Cubic MgAgZnSb from first principles

MgAgZnSb was derived from MgAgHgSn (F-43m; itself made from Mg2IrAg by substitution) by replacing Hg by Zn, then replacing Sn by Sb.

Method
GPAW relaxed the cell in PBEsol, with GPAW's PBE PAW data sets, plane waves to 550 eV, Gaussian smearing of 0.1 eV. A copy was also relaxed with the machine-learned potential SevenNet-l3i5.

Computing times, on virtual CPUs of a shared server
Method | k-points | One run
PBEsol (GPAW) | 9×9×9 | 77 s on 2 CPUs
SevenNet-l3i5 | n/a | under 1 s on 1 CPU
One run is the wall time to compute the 4-atom cell from scratch, at fixed geometry with those k-points, plus any analysis of its bands, orbitals and charges, which differs between methods.

A machine-learned potential finds that this structure, once disturbed, distorts and gains at least 64 meV per atom. The density of states is a broadened average over interpolated bands, and can be 20% or more from the value at the Fermi level itself. The Fermi velocity is from interpolated bands, which at times puts it 10 to 20% too low.

Properties
Property | PBEsol | SevenNet-l3i5
Formation energy (eV/atom) | 0.039 | 0.027
Volume per atom (Å³) | 19.79 | 21.35
Density of states at E_F (states/eV per atom) | 0.34 | n/a
Mean Fermi velocity (10⁵ m/s) | 9.1 | n/a

It has no band gap in PBEsol.

Stability
At 0 K, SevenNet-l3i5 finds it unstable against strain. In PBEsol it is unstable against its elements.

Structure
Cubic, F-43m (No. 216), with a = 6.816 Å
Mg 4c (1/4, 1/4, 1/4)
Ag 4b (0, 0, 1/2)
Sb 4d (1/4, 1/4, 3/4)
Zn 4a (0, 0, 0)